Relaxed structures from a DFT study of interstitial O in MgF2 (P42/mnm)

They can include metastable forms and reference structures, such as a clean host or a free molecule. Learned potentials proposed many of the starting structures, and made any amorphous part.

A periodic cell (F128Mg64O, charge -2), relaxed in r2SCAN:
193
Lattice="-9.2388 -9.2388 0 9.2388 -9.2388 0 0 -9.2388 12.1788" pbc="T T T"
F -1.421 -15.233 0.006
F 3.24 -15.24 0.014
F -3.213 -12.459 0.005
F 1.375 -12.454 0.007
F -5.98 -10.663 0.01
F -1.401 -10.638 0.007
F 3.176 -10.621 0.011
F 7.866 -10.61 0.023
Mg -4.602 -9.248 0.011
Mg -0.009 -9.227 0.011
F -7.8 -7.826 0.035
F -3.206 -7.846 0.007
F -1.393 -6.033 0.002
F 3.217 -6.017 0.002
F 1.417 -3.234 0.006
F -0.901 -17.559 1.524
Mg -2.314 -16.178 1.503
Mg 2.342 -16.162 1.532
F -3.717 -14.777 1.526
F 0.928 -14.77 1.51
F -5.53 -12.963 1.521
F -0.905 -12.963 1.518
F 3.689 -12.922 1.486
Mg -6.923 -11.552 1.518
Mg -2.299 -11.558 1.533
Mg 2.284 -11.535 1.524
Mg 6.935 -11.523 1.474
F -3.689 -10.151 1.53
F -8.306 -10.141 1.53
F 0.894 -10.138 1.53
F 5.522 -10.125 1.514
F -5.515 -8.338 1.527
F -0.922 -8.327 1.526
F 3.7 -8.32 1.522
Mg -2.317 -6.911 1.522
Mg 2.305 -6.922 1.519
F -3.709 -5.493 1.503
F 0.917 -5.519 1.52
F -0.903 -3.699 1.524
Mg 0.007 -18.473 3.033
F -3.224 -17.082 3.035
F 1.402 -17.066 3.037
F -1.395 -15.285 3.022
F 3.243 -15.248 3.05
Mg -4.625 -13.864 3.05
Mg 0.016 -13.892 3.032
Mg 4.595 -13.783 3.008
F -3.224 -12.473 3.036
F 1.391 -12.459 3.042
F -7.834 -12.449 3.047
F 5.991 -12.375 2.988
F -5.996 -10.663 3.026
F -1.386 -10.665 3.041
F 3.209 -10.635 3.04
F 7.844 -10.629 3.033
Mg 4.613 -9.241 3.038
F -3.251 -7.806 3.021
F 1.397 -7.828 3.024
F -1.388 -6.002 3.015
F 3.216 -6.021 3.045
Mg 0.002 -4.605 3.041
Mg -4.612 -9.25 3.06
Mg -0.009 -9.23 3.075
F 5.637 -14.543 4.436
F 3.654 -17.644 4.534
F -0.931 -13.049 4.515
Mg 6.917 -11.549 4.547
F -3.658 -10.146 4.543
F -0.94 -8.27 4.506
Mg -2.366 -6.865 4.543
F 0.906 -19.385 4.551
F -0.909 -17.572 4.558
Mg -2.31 -16.173 4.555
Mg 2.336 -16.191 4.574
F -3.718 -14.784 4.562
F 0.92 -14.797 4.554
F -5.537 -12.959 4.563
F 3.686 -12.928 4.563
F 8.324 -12.939 4.559
Mg -2.29 -11.601 4.58
Mg -6.906 -11.523 4.576
Mg 2.273 -11.52 4.583
F 0.902 -10.11 4.567
F 5.534 -10.135 4.56
F 3.718 -8.322 4.554
Mg 2.293 -6.94 4.572
F 0.914 -5.511 4.555
F 5.496 -16.494 5.868
F -1.198 -10.91 6.009
F 1.379 -7.848 6.035
F 1.396 -21.681 6.083
F -1.404 -19.87 6.076
F 3.223 -19.838 6.06
Mg 0.007 -18.48 6.083
F -3.214 -17.089 6.08
F 1.401 -17.084 6.095
F -6.033 -15.273 6.097
F -1.388 -15.299 6.073
F 3.176 -15.218 6.08
Mg -4.627 -13.858 6.101
Mg -0.003 -13.87 6.085
Mg 4.667 -13.918 6.072
F -3.225 -12.483 6.079
F 1.398 -12.478 6.083
F 6.013 -12.438 6.084
F 3.244 -10.648 6.079
Mg -4.397 -9.155 6.128
Mg 4.611 -9.237 6.086
F -1.408 -6.027 6.061
Mg -0.003 -4.627 6.089
Mg -0.236 -9.182 6.194
F -2.338 -8.862 6.607
Mg 6.932 -16.313 7.543
F -0.91 -22.171 7.596
Mg -2.315 -20.787 7.603
Mg 2.35 -20.75 7.596
F -3.701 -19.377 7.612
F 0.902 -19.387 7.607
F -5.526 -17.57 7.602
F -0.915 -17.577 7.608
F 3.747 -17.562 7.636
Mg -7.009 -16.236 7.619
Mg -2.307 -16.165 7.609
Mg 2.337 -16.176 7.609
F -8.321 -14.752 7.609
F -3.727 -14.805 7.6
F 0.914 -14.787 7.622
F -0.953 -13.058 7.589
F -5.559 -12.966 7.608
F 3.718 -12.945 7.595
Mg 2.288 -11.532 7.597
F -3.956 -10.386 7.649
F 0.971 -10.09 7.561
F 5.582 -14.724 7.656
Mg -2.251 -11.473 7.665
F -0.519 -7.971 7.787
Mg -0.016 -23.111 9.12
F -3.22 -21.672 9.144
F 1.38 -21.69 9.12
F -1.398 -19.873 9.13
Mg -4.631 -18.472 9.135
Mg 0.006 -18.476 9.132
Mg 4.655 -18.543 9.142
F -3.215 -17.09 9.131
F 1.403 -17.082 9.132
F 6.009 -17.092 9.139
F -6.027 -15.265 9.121
F -1.393 -15.283 9.142
F 3.224 -15.248 9.134
F 7.78 -15.193 9.142
Mg -4.63 -13.867 9.123
Mg 4.633 -13.853 9.124
Mg -0.029 -13.823 9.131
F 1.421 -12.468 9.131
F 3.242 -10.652 9.134
O -1.396 -10.581 9.103
F 3.149 -19.852 9.177
F -7.714 -17.159 9.223
F -3.236 -12.547 9.157
Mg -0.023 -9.294 9.165
Mg 2.316 -16.163 10.644
Mg 6.941 -16.172 10.624
Mg -2.231 -11.466 10.551
F 0.916 -24.005 10.654
F -0.899 -22.171 10.658
F 3.674 -22.2 10.653
Mg -2.302 -20.785 10.658
Mg 2.285 -20.794 10.658
F -3.694 -19.384 10.658
F 0.881 -19.391 10.671
F 5.458 -19.422 10.713
F -5.481 -17.557 10.686
F -0.916 -17.571 10.657
F 3.703 -17.559 10.653
F 8.405 -17.466 10.727
Mg -6.902 -16.166 10.673
Mg -2.314 -16.166 10.655
F -3.734 -14.803 10.658
F 0.916 -14.772 10.652
F 5.523 -14.768 10.668
F -0.912 -12.993 10.694
F 3.72 -12.947 10.659
Mg 2.314 -11.551 10.653
F 0.996 -10.125 10.728
F -3.202 -12.439 12.148
Mg -0.002 -23.109 12.169
Mg -9.217 -18.463 12.172
Mg 4.6 -18.471 12.173
F 1.394 -17.07 12.175
F 6.01 -17.07 12.168
Mg -0.001 -13.859 12.176
Mg 4.624 -13.862 12.176
Mg -4.596 -13.823 12.151

A periodic cell (F128Mg64O), relaxed in r2SCAN:
193
Lattice="-9.2388 -9.2388 0 9.2388 -9.2388 0 0 -9.2388 12.1788" pbc="T T T"
Mg 4.623 -13.849 0.001
F 1.396 -12.457 -0.001
F -1.401 -10.636 -0.001
F 3.211 -10.634 -0.001
Mg -0.002 -9.235 0.001
F -3.229 -7.837 0.004
F 1.398 -7.835 0
F -0.94 -17.549 1.521
Mg -2.327 -16.159 1.522
Mg 2.313 -16.144 1.522
F -3.707 -14.774 1.522
F 0.908 -14.757 1.522
F -5.476 -12.971 1.522
F -0.913 -12.948 1.522
F 3.707 -12.944 1.522
Mg -6.842 -11.609 1.522
Mg -2.309 -11.547 1.521
Mg 2.306 -11.545 1.522
Mg 6.923 -11.522 1.522
F -3.708 -10.147 1.521
F 0.907 -10.146 1.521
F 5.506 -10.146 1.521
O -8.198 -10.007 1.519
F -5.554 -8.341 1.522
F -0.915 -8.328 1.522
F 3.71 -8.324 1.522
Mg -2.308 -6.921 1.522
Mg 2.316 -6.93 1.522
F -3.711 -5.526 1.522
F 0.91 -5.539 1.522
F -1.025 -3.837 1.524
F 0.198 -1.983 1.532
F 1.384 -17.044 3.045
F -1.403 -15.258 3.049
F 3.223 -15.251 3.046
Mg -0.004 -13.854 3.046
Mg 4.623 -13.85 3.043
F -3.212 -12.461 3.047
F 1.396 -12.456 3.045
F 6.01 -12.443 3.047
F -1.401 -10.637 3.044
F 3.212 -10.634 3.045
Mg -4.618 -9.24 3.044
Mg -0.003 -9.236 3.043
F -3.23 -7.836 3.04
F 1.397 -7.836 3.043
F 3.223 -6.019 3.049
Mg -0.048 -18.405 3.089
F -3.224 -17.073 3.055
Mg -4.607 -13.866 3.059
F -7.733 -12.568 3.084
F -5.977 -10.674 3.058
F 7.729 -10.531 3.1
Mg 4.615 -9.238 3.05
F -1.393 -6.043 3.059
Mg 0.006 -4.645 3.052
F 8.337 -12.924 4.548
F 0.891 -19.394 4.553
F 3.701 -17.568 4.56
F -0.911 -17.53 4.613
Mg -2.32 -16.155 4.58
Mg 2.311 -16.158 4.57
F -3.708 -14.768 4.579
F 0.907 -14.763 4.571
F 5.528 -14.764 4.564
F -5.504 -12.945 4.587
F -0.912 -12.944 4.569
F 3.708 -12.944 4.566
Mg -6.921 -11.557 4.574
Mg -2.311 -11.545 4.568
Mg 2.307 -11.545 4.566
Mg 6.906 -11.537 4.58
F 5.495 -10.151 4.589
F -3.705 -10.14 4.571
F 0.908 -10.146 4.564
F -0.916 -8.332 4.567
F 3.703 -8.321 4.569
Mg -2.317 -6.934 4.567
Mg 2.306 -6.927 4.569
F 0.894 -5.548 4.584
F 1.398 -21.697 6.094
F -1.407 -19.87 6.096
F 3.212 -19.873 6.092
Mg 0.003 -18.483 6.102
Mg 4.613 -18.474 6.086
F -3.23 -17.071 6.098
F 1.4 -17.079 6.087
F 6.012 -17.075 6.088
F -6.021 -15.255 6.092
F 3.215 -15.253 6.09
F -1.41 -15.244 6.1
F 7.83 -15.249 6.084
Mg -4.617 -13.857 6.101
Mg -0.006 -13.852 6.092
Mg 4.616 -13.857 6.086
Mg 9.23 -13.85 6.087
F -3.217 -12.457 6.092
F 1.396 -12.457 6.087
F 6.017 -12.46 6.094
F -1.401 -10.635 6.089
F 3.209 -10.633 6.092
Mg -0.001 -9.237 6.083
Mg 4.605 -9.23 6.097
F 1.399 -7.84 6.091
F -0.913 -22.178 7.608
Mg -2.315 -20.781 7.614
Mg 2.306 -20.787 7.614
F -3.717 -19.384 7.614
F 0.907 -19.389 7.617
F -5.538 -17.562 7.618
F -0.911 -17.565 7.618
F 3.7 -17.562 7.604
Mg -6.936 -16.162 7.611
Mg -2.312 -16.165 7.617
Mg 2.303 -16.162 7.612
Mg 6.926 -16.164 7.605
F -8.336 -14.765 7.61
F -3.713 -14.768 7.619
F 0.903 -14.764 7.613
F 5.525 -14.767 7.605
F -5.532 -12.945 7.617
F -0.912 -12.939 7.615
F 3.706 -12.945 7.606
Mg -2.315 -11.542 7.608
Mg 2.306 -11.548 7.608
F -3.718 -10.145 7.608
F 0.906 -10.149 7.605
F -0.911 -8.325 7.604
Mg -0.006 -23.091 9.131
F -3.218 -21.695 9.13
F 1.396 -21.697 9.135
F -1.4 -19.874 9.134
F 3.21 -19.872 9.131
Mg -4.626 -18.474 9.135
Mg -0.001 -18.476 9.139
Mg 4.605 -18.468 9.126
F -7.839 -17.077 9.135
F -3.227 -17.076 9.135
F 1.398 -17.078 9.131
F 6.008 -17.07 9.124
F -6.022 -15.253 9.133
F 3.217 -15.254 9.131
F -1.408 -15.249 9.139
F 7.829 -15.244 9.123
Mg -4.622 -13.856 9.137
Mg 4.62 -13.855 9.123
Mg -0.009 -13.85 9.137
F -3.222 -12.458 9.128
F 1.397 -12.457 9.129
F -1.406 -10.63 9.126
F 3.213 -10.633 9.131
Mg 0.003 -9.242 9.119
F 5.496 -19.388 10.634
F 8.327 -17.53 10.61
Mg 6.918 -16.154 10.643
F 0.894 -14.785 10.64
F 5.53 -14.767 10.644
F 3.733 -12.945 10.638
Mg 2.317 -11.554 10.649
Mg -2.332 -11.537 10.643
F 0.907 -24.002 10.652
F -0.912 -22.183 10.654
F 3.709 -22.182 10.657
Mg -2.31 -20.783 10.655
Mg 2.306 -20.784 10.656
F -3.705 -19.379 10.651
F 0.908 -19.385 10.659
F -5.538 -17.568 10.661
F -0.915 -17.57 10.655
F 3.702 -17.56 10.653
Mg -6.928 -16.157 10.653
Mg -2.316 -16.172 10.656
Mg 2.306 -16.165 10.653
F -3.71 -14.764 10.659
F -0.903 -12.925 10.675
F 0.892 -10.151 10.666
F 7.736 -19.774 12.124
Mg 9.191 -18.404 12.132
F 1.5 -12.561 12.141
F 1.385 -26.283 12.177
F -1.403 -24.497 12.174
F 3.223 -24.489 12.177
Mg -0.004 -23.093 12.176
F -3.212 -21.699 12.175
F 6.01 -21.68 12.175
F -5.975 -19.913 12.165
Mg -4.618 -18.479 12.177
Mg 4.614 -18.476 12.172
F 6.013 -17.072 12.167
F -1.393 -15.281 12.165
F 3.223 -15.258 12.174
Mg 0.004 -13.882 12.172
Mg 4.632 -13.866 12.165

A periodic cell (F128Mg64O, charge -1, atomic moments summing to 0.9 μB), relaxed in r2SCAN:
193
Lattice="-9.2388 -9.2388 0 9.2388 -9.2388 0 0 -9.2388 12.1788" pbc="T T T"
F 3.21 -15.218 0
F -1.699 -15.048 0.002
F -3.227 -12.468 0
F 1.393 -12.476 0
F 3.204 -10.642 0
Mg 4.611 -9.252 -0.001
O -7.406 -8.298 0.004
F -3.187 -7.852 -0.001
F 6.001 -7.853 -0.001
F 1.397 -7.837 -0.001
Mg 4.624 -4.631 -0.001
Mg -2.328 -16.15 1.514
Mg 2.275 -16.21 1.475
F -0.886 -12.961 1.518
F -5.539 -12.944 1.522
F 3.72 -12.93 1.531
Mg -2.289 -11.577 1.512
Mg 2.285 -11.567 1.522
Mg -6.943 -11.545 1.518
Mg 6.938 -11.536 1.518
F -3.694 -10.173 1.519
F 5.52 -10.153 1.526
F 0.909 -10.139 1.523
F -0.903 -8.328 1.527
F 3.705 -8.324 1.521
Mg -2.313 -6.934 1.524
Mg 2.307 -6.927 1.525
F -3.699 -5.526 1.516
F 0.903 -5.535 1.524
F -0.911 -3.713 1.523
F -0.989 -17.614 1.565
F -3.784 -14.796 1.56
F -8.413 -10.248 1.571
F -5.399 -8.28 1.582
F 1.081 -14.603 1.695
Mg -0.023 -18.492 3.04
F 1.381 -17.094 3.046
F -1.394 -15.243 3.038
Mg -4.644 -13.851 3.05
Mg 4.611 -13.872 3.035
F -3.221 -12.467 3.047
F 6.015 -12.467 3.042
F -6.017 -10.634 3.04
F -1.395 -10.645 3.05
F 3.22 -10.627 3.041
Mg -4.589 -9.248 3.048
Mg 0 -9.242 3.048
Mg 4.618 -9.234 3.04
F 1.398 -7.84 3.05
F -1.397 -6.017 3.048
Mg -0.001 -4.62 3.041
F -3.236 -17.065 3.054
F 3.254 -15.294 3.054
Mg 0.004 -13.812 3.067
F -7.826 -12.482 3.056
F 1.374 -12.381 3.096
F 7.813 -10.651 3.074
F -3.176 -7.855 3.069
F 3.195 -6.014 3.062
Mg 2.307 -16.169 4.541
F 0.9 -19.393 4.569
F -0.923 -17.565 4.57
F 3.716 -17.573 4.571
Mg -2.308 -16.154 4.554
F -3.718 -14.762 4.571
F 0.913 -14.756 4.588
F 5.537 -14.766 4.569
F 8.325 -12.952 4.566
F -5.536 -12.942 4.577
F -0.919 -12.938 4.592
F 3.709 -12.945 4.565
Mg 6.913 -11.56 4.569
Mg -6.931 -11.538 4.557
Mg -2.315 -11.549 4.565
Mg 2.323 -11.525 4.577
F -3.703 -10.152 4.579
F 0.915 -10.13 4.583
F 5.52 -10.149 4.569
F -0.904 -8.326 4.575
F 3.707 -8.327 4.569
Mg -2.3 -6.924 4.574
Mg 2.301 -6.934 4.578
F 0.904 -5.534 4.567
F 1.402 -21.684 6.081
F -1.406 -19.879 6.087
Mg -4.615 -18.468 6.088
Mg -0.006 -18.473 6.078
Mg 4.622 -18.466 6.089
F -3.216 -17.07 6.082
F 1.396 -17.076 6.074
F 6.024 -17.071 6.095
F -6.022 -15.263 6.095
F -1.397 -15.251 6.082
F 3.219 -15.26 6.082
F 7.844 -15.253 6.093
Mg -9.23 -13.854 6.08
Mg -4.628 -13.861 6.094
Mg 0.007 -13.853 6.095
Mg 4.615 -13.863 6.082
F -3.231 -12.46 6.084
F 6.011 -12.461 6.09
F 1.405 -12.449 6.095
F -6.013 -10.629 6.077
F -1.408 -10.64 6.09
F 3.228 -10.632 6.098
Mg -0.005 -9.238 6.097
F 1.398 -7.841 6.101
F -0.921 -22.182 7.582
Mg -2.313 -20.79 7.611
Mg 2.323 -20.761 7.598
F -3.7 -19.392 7.598
F 0.919 -19.362 7.59
F -5.524 -17.579 7.604
F -0.906 -17.564 7.602
F 3.705 -17.566 7.607
Mg -6.93 -16.172 7.638
Mg -2.3 -16.16 7.603
Mg 2.301 -16.172 7.598
Mg 6.937 -16.157 7.623
F -8.323 -14.756 7.587
F -3.701 -14.763 7.606
F 0.903 -14.774 7.608
F 5.528 -14.763 7.605
F -0.913 -12.952 7.609
F -5.533 -12.945 7.611
F 3.708 -12.944 7.599
Mg -2.327 -11.561 7.607
Mg 2.312 -11.541 7.618
F -3.72 -10.15 7.606
F 0.903 -10.157 7.607
F -0.919 -8.331 7.605
Mg 0.008 -23.05 9.106
F -3.218 -21.708 9.128
F 1.37 -21.611 9.077
F -1.392 -19.887 9.128
F 3.219 -19.865 9.135
Mg -4.588 -18.486 9.129
Mg 0.003 -18.481 9.128
Mg 4.619 -18.473 9.136
F -7.859 -17.094 9.133
F -3.178 -17.093 9.106
F 1.399 -17.079 9.126
F 6.004 -17.065 9.119
F -5.981 -15.297 9.123
F -1.397 -15.254 9.129
F 3.199 -15.255 9.115
F 7.851 -15.246 9.141
Mg -4.628 -13.874 9.14
Mg 0 -13.859 9.134
Mg 4.6 -13.854 9.126
F -3.223 -12.469 9.134
F 1.415 -12.482 9.119
F -1.424 -10.655 9.101
F 3.225 -10.636 9.136
Mg -0.021 -9.257 9.135
F 1.106 -23.82 10.47
F 3.716 -22.171 10.643
F 5.519 -19.392 10.649
F -0.903 -17.566 10.649
F 8.244 -17.626 10.608
F -5.402 -17.518 10.596
F 5.458 -14.795 10.617
F 0.828 -10.246 10.605
F -0.886 -22.204 10.659
Mg -2.29 -20.817 10.666
Mg 2.285 -20.808 10.655
F -3.693 -19.41 10.657
F 0.91 -19.378 10.655
F 3.705 -17.565 10.656
Mg -6.969 -16.212 10.706
Mg -2.312 -16.174 10.652
Mg 2.308 -16.168 10.651
Mg 6.914 -16.154 10.665
F -3.699 -14.766 10.658
F 0.905 -14.774 10.652
F -0.911 -12.953 10.653
F 3.7 -12.945 10.654
Mg -2.3 -11.537 10.657
Mg 2.295 -11.545 10.657
F 0.4 -25.338 12.149
Mg 0.035 -27.644 12.176
Mg 0.082 -23.293 12.173
Mg 4.61 -23.088 12.176
F -6.019 -19.882 12.177
F -1.395 -19.878 12.177
F 7.836 -19.864 12.177
Mg -4.632 -18.456 12.177
Mg -0.002 -18.478 12.177
F -1.394 -15.264 12.178
F 3.204 -15.255 12.177
Mg -0.003 -13.861 12.177
F -3.216 -12.452 12.177
F 1.408 -12.483 12.177

A periodic cell (F128Mg64O, charge +1, atomic moments summing to 0.9 μB), relaxed in r2SCAN:
193
Lattice="-9.2388 -9.2388 0 9.2388 -9.2388 0 0 -9.2388 12.1788" pbc="T T T"
Mg 4.617 -13.863 0.015
F -6.016 -10.631 0.034
F -1.401 -10.631 0.008
Mg -4.646 -9.259 0.046
Mg 0.009 -9.247 0.023
F -7.839 -7.842 0
F -6.006 -6.029 -0.001
F -1.418 -6.046 0.012
F 3.233 -6.023 0.01
Mg -0.003 -4.613 0.029
F -3.265 -7.876 0.137
F -0.921 -17.568 1.51
Mg -2.32 -16.168 1.48
Mg 2.304 -16.17 1.527
F -3.711 -14.761 1.51
F 0.91 -14.768 1.511
F 3.708 -12.953 1.525
F -5.544 -12.945 1.511
F -0.916 -12.946 1.514
Mg -6.949 -11.554 1.537
Mg -2.314 -11.551 1.528
Mg 2.306 -11.555 1.52
Mg 6.923 -11.551 1.522
F -8.338 -10.15 1.519
F 0.909 -10.152 1.533
F 5.521 -10.162 1.504
F -0.915 -8.329 1.534
F 3.69 -8.338 1.503
Mg 2.302 -6.93 1.525
F -3.706 -5.533 1.53
F 0.9 -5.526 1.53
F -0.921 -3.718 1.527
F -3.724 -10.168 1.552
F -5.551 -8.342 1.553
Mg -2.303 -6.924 1.6
Mg -0.01 -18.475 3.034
F -3.237 -17.081 2.991
F 1.387 -17.074 3.049
F -1.405 -15.252 2.998
F 3.216 -15.259 3.048
Mg -4.634 -13.856 3.023
Mg -0.006 -13.861 3.027
F -7.859 -12.456 3.049
F 1.385 -12.468 3.04
F 6.016 -12.467 3.042
F 3.205 -10.651 3.043
F 7.833 -10.639 3.039
Mg 4.601 -9.248 3.018
F 1.379 -7.839 3.04
F 3.208 -6.018 3.042
Mg 4.612 -13.859 3.054
F -3.221 -12.47 3.052
F -6.034 -10.639 3.052
F -1.404 -10.65 3.056
Mg -4.628 -9.249 3.07
Mg -0.008 -9.248 3.057
F -3.227 -7.847 3.085
F -1.401 -6.017 3.085
Mg -0.009 -4.617 3.063
Mg -2.322 -16.158 4.468
F -5.546 -12.933 4.542
F 5.504 -10.171 4.534
F 3.673 -8.345 4.535
F 0.901 -19.376 4.564
F -0.922 -17.556 4.557
F 3.696 -17.571 4.584
Mg 2.309 -16.171 4.566
F -3.726 -14.763 4.555
F 0.903 -14.775 4.56
F 5.523 -14.768 4.578
F -0.915 -12.97 4.58
F 3.691 -12.955 4.574
F 8.32 -12.941 4.579
Mg -2.313 -11.563 4.571
Mg 2.283 -11.57 4.556
Mg -6.949 -11.539 4.566
Mg 6.921 -11.546 4.562
F -3.716 -10.168 4.594
F 0.897 -10.163 4.577
F -0.923 -8.34 4.581
Mg -2.319 -6.932 4.6
Mg 2.29 -6.934 4.557
F 0.902 -5.527 4.576
F -3.279 -17.132 5.917
F -1.438 -15.291 6.048
Mg -4.673 -13.834 6.045
Mg 4.576 -9.271 6.036
F 1.389 -21.689 6.092
F -1.409 -19.854 6.087
F 3.208 -19.877 6.094
Mg -0.001 -18.47 6.075
Mg 4.604 -18.475 6.097
F 1.376 -17.052 6.103
F 6.005 -17.081 6.109
F -6.037 -15.253 6.075
F 7.835 -15.258 6.106
F 3.201 -15.247 6.102
Mg 0.005 -13.897 6.068
Mg 4.616 -13.853 6.091
Mg 9.231 -13.855 6.096
F -3.212 -12.494 6.116
F 1.379 -12.464 6.126
F 6.007 -12.442 6.095
F -1.391 -10.675 6.111
F 3.211 -10.645 6.056
Mg -0.008 -9.243 6.093
F 1.394 -7.844 6.09
Mg -2.451 -16.344 7.399
F -0.915 -22.174 7.615
Mg -2.309 -20.774 7.607
Mg 2.292 -20.777 7.611
F 0.9 -19.362 7.612
F -3.686 -19.326 7.592
F 3.688 -17.57 7.623
F -5.49 -17.54 7.592
F -0.936 -17.536 7.616
Mg -6.94 -16.165 7.604
Mg 2.313 -16.168 7.618
Mg 6.921 -16.167 7.62
F -8.331 -14.764 7.615
F -3.82 -14.842 7.569
F 5.524 -14.76 7.615
F -5.543 -12.945 7.6
F 3.714 -12.925 7.613
Mg -2.345 -11.524 7.616
Mg 2.363 -11.486 7.59
F -3.723 -10.145 7.615
F 0.928 -10.132 7.609
F -0.924 -8.342 7.617
F 0.893 -14.747 7.658
F -0.903 -12.996 7.672
O -1.965 -14.713 8.613
Mg -0.006 -23.093 9.135
F -3.227 -21.665 9.133
F 1.396 -21.691 9.135
F -1.408 -19.854 9.131
F 3.212 -19.88 9.135
Mg 0.001 -18.486 9.143
Mg 4.611 -18.479 9.137
Mg -4.598 -18.447 9.133
F -7.83 -17.081 9.131
F 6.005 -17.078 9.132
F -3.157 -17.016 9.125
F -6.025 -15.263 9.138
F 7.836 -15.256 9.132
F 3.21 -15.239 9.134
Mg -4.682 -13.842 9.138
Mg 4.629 -13.84 9.133
F -3.259 -12.452 9.121
F 1.497 -12.322 9.133
F -1.38 -10.673 9.126
F 3.27 -10.589 9.133
Mg 0.004 -9.233 9.133
F 1.365 -17.045 9.153
Mg 0.257 -13.686 9.189
F -1.014 -15.377 9.492
F 5.531 -19.398 10.646
F 3.703 -17.574 10.65
F 8.319 -17.577 10.648
Mg 6.923 -16.167 10.644
F -3.69 -14.804 10.636
F 5.525 -14.759 10.648
F -0.884 -12.967 10.623
F 0.91 -24.004 10.652
F -0.913 -22.175 10.652
F 3.706 -22.198 10.671
Mg -2.306 -20.774 10.661
Mg 2.302 -20.787 10.66
F 0.907 -19.375 10.661
F -3.684 -19.33 10.668
F -0.951 -17.585 10.68
F -5.487 -17.542 10.667
Mg -6.938 -16.17 10.663
Mg 2.342 -16.168 10.673
F 1 -14.701 10.688
F 3.714 -12.923 10.653
Mg -2.314 -11.554 10.655
Mg 2.366 -11.479 10.684
F 0.931 -10.124 10.655
Mg -2.43 -16.308 10.83
F -1.402 -24.494 12.156
Mg -4.619 -23.088 12.174
Mg -0.004 -23.095 12.172
F -3.229 -21.681 12.173
F 1.393 -21.694 12.176
F 3.215 -19.883 12.174
Mg 4.616 -18.485 12.17
Mg 9.232 -18.478 12.177
F 1.381 -17.06 12.168
F 6.008 -17.082 12.154
F -3.206 -12.484 12.163
F 1.389 -12.434 12.161
F -1.395 -10.658 12.166

A periodic cell (F52Mg26O, charge -1, atomic moments summing to 0.9 μB), relaxed in r2SCAN:
79
Lattice="9.2388 0 -3.0447 0 4.6194 -9.1341 4.6194 9.2388 0" pbc="T T T"
F 8.309 5.534 -10.656
Mg 6.958 6.95 -10.653
F 10.185 8.373 -10.651
F 8.357 10.157 -10.69
F 10.221 12.975 -10.661
Mg 11.776 11.655 -10.646
Mg 9.3 4.603 -9.182
F 1.35 6.172 -9.2
F 3.276 7.804 -9.162
F 6.08 10.595 -9.178
F 7.948 12.401 -9.186
Mg 0.06 4.613 -9.093
Mg 4.659 4.607 -9.133
F 6.03 6.051 -9.127
F 10.587 6.168 -9.073
F 7.866 7.878 -9.139
Mg 4.632 9.24 -9.125
Mg 9.268 9.306 -9.141
F 10.679 10.694 -9.143
F 7.687 3.426 -8.941
F 5.496 3.722 -7.561
O 1.387 4.179 -7.62
F 3.722 5.551 -7.617
F 8.38 5.589 -7.604
Mg 2.302 6.936 -7.614
Mg 6.963 6.946 -7.618
Mg 11.552 6.982 -7.605
F 5.569 8.345 -7.609
F 10.172 8.414 -7.596
F 3.54 9.892 -7.612
F 8.327 10.196 -7.618
F 12.963 10.182 -7.614
Mg 6.869 11.622 -7.611
Mg 11.521 11.571 -7.579
F 4.577 11.992 -7.593
F 7.85 3.249 -6.069
Mg 4.611 4.643 -6.073
Mg 9.253 4.643 -6.115
F 6.034 6.04 -6.087
F 10.654 6.043 -6.104
F 3.276 7.802 -6.067
F 7.834 7.875 -6.092
Mg 4.627 9.241 -6.09
Mg 9.213 9.298 -6.092
F 10.649 10.667 -6.051
F 3.312 3.17 -6.023
F 6.092 10.578 -6.046
F 8.381 0.968 -4.578
Mg 2.338 2.313 -4.562
F 0.936 3.712 -4.569
F 10.199 3.774 -4.598
F 3.706 5.546 -4.551
F 8.36 5.556 -4.573
Mg 6.951 6.949 -4.568
Mg 11.524 6.955 -4.589
F 10.101 8.329 -4.617
Mg 6.967 2.338 -4.545
F 5.569 3.754 -4.546
F 5.537 8.338 -4.549
F 8.351 10.158 -4.522
F 12.316 8.039 -3.223
F 3.23 7.869 -3.052
F 1.423 1.416 -3.047
F 6.034 1.435 -3.047
F 3.251 3.241 -3.045
F 7.877 3.257 -3.036
Mg 4.637 4.649 -3.037
Mg 9.305 4.656 -3.05
F 6.038 6.041 -3.05
F 10.686 6.068 -3.034
F 7.866 7.848 -3.049
Mg 9.294 9.228 -3.037
Mg 4.632 9.265 -3.029
F 3.728 0.9 -1.526
Mg 2.341 2.332 -1.539
F 5.546 3.723 -1.532
F 3.724 5.561 -1.512
Mg 6.967 6.937 -1.526
F 5.559 8.337 -1.524
